Relaxed structures: Fe3Co4Ga

One point defect at a time was put into Fe3Co4Ga: Fe vacancy (site 3 of 3); Ga-on-Fe antisite (site 3 of 3); Ga-on-Co antisite. The perfect cell has 32 atoms. Its lattice was held, and the atoms relaxed.

Fe3Co4Ga (P4/mmm), spin-polarized, relaxed in r2SCAN:
{"group": "P4/mmm", "cell": {"a": 4.014, "c": 5.693}, "sites": [["Co", "4i", 0, 0.5, 0.2435], ["Fe", "1a", 0, 0, 0], ["Fe", "1b", 0, 0, 0.5], ["Fe", "1c", 0.5, 0.5, 0], ["Ga", "1d", 0.5, 0.5, 0.5]]}

Fe3Co4Ga (P4/mmm), spin-polarized, relaxed in r2SCAN+rVV10:
{"group": "P4/mmm", "cell": {"a": 4.001, "c": 5.674}, "sites": [["Co", "4i", 0, 0.5, 0.2436], ["Fe", "1a", 0, 0, 0], ["Fe", "1b", 0, 0, 0.5], ["Fe", "1c", 0.5, 0.5, 0], ["Ga", "1d", 0.5, 0.5, 0.5]]}

A neutral Fe vacancy (site 3 of 3) in Fe3Co4Ga (P4/mmm), 32-atom cell, spin-polarized, relaxed in r2SCAN:
{"group": "I4/mmm", "cell": {"a": 8.028, "c": 11.386}, "sites": [["Co", "16n", 0, 0.2495, 0.1217], ["Co", "16n", 0, 0.2496, 0.3786], ["Fe", "2a", 0, 0, 0], ["Fe", "4c", 0, 0.5, 0], ["Fe", "8f", 0.25, 0.25, 0.25], ["Fe", "8h", 0.2474, 0.2474, 0.5], ["Ga", "4d", 0, 0.5, 0.25], ["Ga", "4e", 0, 0, 0.2527]]}

A neutral Fe vacancy (site 3 of 3) in Fe3Co4Ga (P4/mmm), 32-atom cell, spin-polarized, relaxed in PBEsol:
{"group": "I4/mmm", "cell": {"a": 7.946, "c": 11.272}, "sites": [["Co", "16n", 0, 0.249, 0.1219], ["Co", "16n", 0, 0.2501, 0.3788], ["Fe", "2a", 0, 0, 0], ["Fe", "4c", 0, 0.5, 0], ["Fe", "8f", 0.25, 0.25, 0.25], ["Fe", "8h", 0.247, 0.247, 0.5], ["Ga", "4d", 0, 0.5, 0.25], ["Ga", "4e", 0, 0, 0.2535]]}

A neutral Fe vacancy (site 3 of 3) in Fe3Co4Ga (P4/mmm), 32-atom cell, spin-polarized, relaxed in r2SCAN+rVV10:
{"group": "I4/mmm", "cell": {"a": 8.003, "c": 11.348}, "sites": [["Co", "16n", 0, 0.2495, 0.1217], ["Co", "16n", 0, 0.2495, 0.3786], ["Fe", "2a", 0, 0, 0], ["Fe", "4c", 0, 0.5, 0], ["Fe", "8f", 0.25, 0.25, 0.25], ["Fe", "8h", 0.2473, 0.2473, 0.5], ["Ga", "4d", 0, 0.5, 0.25], ["Ga", "4e", 0, 0, 0.2527]]}

A neutral Ga-on-Fe antisite (site 3 of 3) in Fe3Co4Ga (P4/mmm), 32-atom cell, spin-polarized, relaxed in r2SCAN:
{"group": "I4/mmm", "cell": {"a": 8.028, "c": 11.386}, "sites": [["Co", "16n", 0, 0.2501, 0.1214], ["Co", "16n", 0, 0.2528, 0.3764], ["Fe", "2a", 0, 0, 0], ["Fe", "4c", 0, 0.5, 0], ["Fe", "8f", 0.25, 0.25, 0.25], ["Fe", "8h", 0.2484, 0.2484, 0.5], ["Ga", "2b", 0, 0, 0.5], ["Ga", "4d", 0, 0.5, 0.25], ["Ga", "4e", 0, 0, 0.2481]]}

A neutral Ga-on-Fe antisite (site 3 of 3) in Fe3Co4Ga (P4/mmm), 32-atom cell, spin-polarized, relaxed in PBEsol:
{"group": "I4/mmm", "cell": {"a": 7.946, "c": 11.272}, "sites": [["Co", "16n", 0, 0.2502, 0.1218], ["Co", "16n", 0, 0.2523, 0.3762], ["Fe", "2a", 0, 0, 0], ["Fe", "4c", 0, 0.5, 0], ["Fe", "8f", 0.25, 0.25, 0.25], ["Fe", "8h", 0.2491, 0.2491, 0.5], ["Ga", "2b", 0, 0, 0.5], ["Ga", "4d", 0, 0.5, 0.25], ["Ga", "4e", 0, 0, 0.2477]]}

A neutral Ga-on-Fe antisite (site 3 of 3) in Fe3Co4Ga (P4/mmm), 32-atom cell, spin-polarized, relaxed in r2SCAN+rVV10:
{"group": "I4/mmm", "cell": {"a": 8.003, "c": 11.348}, "sites": [["Co", "16n", 0, 0.2501, 0.1214], ["Co", "16n", 0, 0.2528, 0.3763], ["Fe", "2a", 0, 0, 0], ["Fe", "4c", 0, 0.5, 0], ["Fe", "8f", 0.25, 0.25, 0.25], ["Fe", "8h", 0.2484, 0.2484, 0.5], ["Ga", "2b", 0, 0, 0.5], ["Ga", "4d", 0, 0.5, 0.25], ["Ga", "4e", 0, 0, 0.2481]]}

A neutral Ga-on-Co antisite in Fe3Co4Ga (P4/mmm), 32-atom cell, spin-polarized, relaxed in r2SCAN:
32
Lattice="0 8.0281 0 -8.0281 0 0 4.014 4.014 5.6928" pbc="T T T"
Fe -6.015 6.021 0.007
Fe -2.013 6.021 0.007
Co -4.014 2.007 1.38
Ga 0 2.007 1.393
Co -6.031 4 1.384
Co -1.997 4 1.384
Co -4.014 6.021 1.386
Co 0 6.021 1.39
Co -6.031 8.042 1.384
Co -1.997 8.042 1.384
Fe -4.014 4.019 2.843
Ga -6.014 6.021 2.837
Ga -2.014 6.021 2.837
Fe -4.014 8.023 2.843
Fe 0 4.047 2.867
Fe 0 7.995 2.867
Ga -5.947 10.035 2.896
Ga -2.081 10.035 2.896
Co -2.004 4.013 4.302
Co 2.004 4.013 4.302
Co -4.014 6.021 4.317
Co 0 6.021 4.297
Co -2.004 8.029 4.302
Co 2.004 8.029 4.302
Co -4.014 10.035 4.332
Co 0 10.035 4.29
Fe -1.963 6.021 5.652
Fe 1.963 6.021 5.652
Fe 0 8.036 5.692
Fe -4.014 8.053 5.677
Fe -4.014 12.017 5.677
Fe 0 12.034 5.692

A neutral Ga-on-Co antisite in Fe3Co4Ga (P4/mmm), 32-atom cell, spin-polarized, relaxed in PBEsol:
32
Lattice="0 7.9461 0 -7.9461 0 0 3.973 3.973 5.6358" pbc="T T T"
Fe -5.947 5.96 0.012
Fe -1.999 5.96 0.012
Ga 0 1.987 1.343
Co -3.973 1.987 1.384
Co -5.961 3.966 1.382
Co -1.985 3.966 1.382
Co -3.973 5.96 1.385
Co 0 5.96 1.386
Co -5.961 7.954 1.382
Co -1.985 7.954 1.382
Fe -3.973 3.978 2.812
Fe 0 3.99 2.829
Ga -5.956 5.96 2.813
Ga -1.99 5.96 2.813
Fe -3.973 7.941 2.812
Fe 0 7.929 2.829
Ga -5.896 9.933 2.865
Ga -2.05 9.933 2.865
Co 0 5.96 4.245
Co 0 9.933 4.249
Co -1.984 3.971 4.257
Co 1.984 3.971 4.257
Co -3.973 5.96 4.255
Co -1.984 7.948 4.257
Co 1.984 7.948 4.257
Co -3.973 9.933 4.293
Fe -1.937 5.96 5.595
Fe 1.937 5.96 5.595
Fe 0 7.949 5.634
Fe -3.973 7.973 5.614
Fe -3.973 11.892 5.614
Fe 0 11.916 5.634

A neutral Ga-on-Co antisite in Fe3Co4Ga (P4/mmm), 32-atom cell, spin-polarized, relaxed in r2SCAN+rVV10:
32
Lattice="0 8.0026 0 -8.0026 0 0 4.0013 4.0013 5.6738" pbc="T T T"
Fe -5.995 6.002 0.007
Fe -2.007 6.002 0.007
Co -4.001 2.001 1.375
Ga 0 2.001 1.391
Co -6.012 3.987 1.38
Co -1.991 3.987 1.38
Co -4.001 6.002 1.384
Co 0 6.002 1.386
Co -6.012 8.016 1.38
Co -1.991 8.016 1.38
Fe -4.001 4.006 2.833
Ga -5.996 6.002 2.828
Ga -2.007 6.002 2.828
Fe -4.001 7.998 2.833
Fe 0 4.035 2.857
Fe 0 7.969 2.857
Ga -5.928 10.003 2.885
Ga -2.074 10.003 2.885
Co -1.998 4 4.287
Co 1.998 4 4.287
Co -4.001 6.002 4.3
Co 0 6.002 4.283
Co -1.998 8.004 4.287
Co 1.998 8.004 4.287
Co -4.001 10.003 4.318
Co 0 10.003 4.273
Fe -1.959 6.002 5.634
Fe 1.959 6.002 5.634
Fe -4.001 8.026 5.658
Fe 0 8.012 5.673
Fe -4.001 11.98 5.658
Fe 0 11.995 5.673
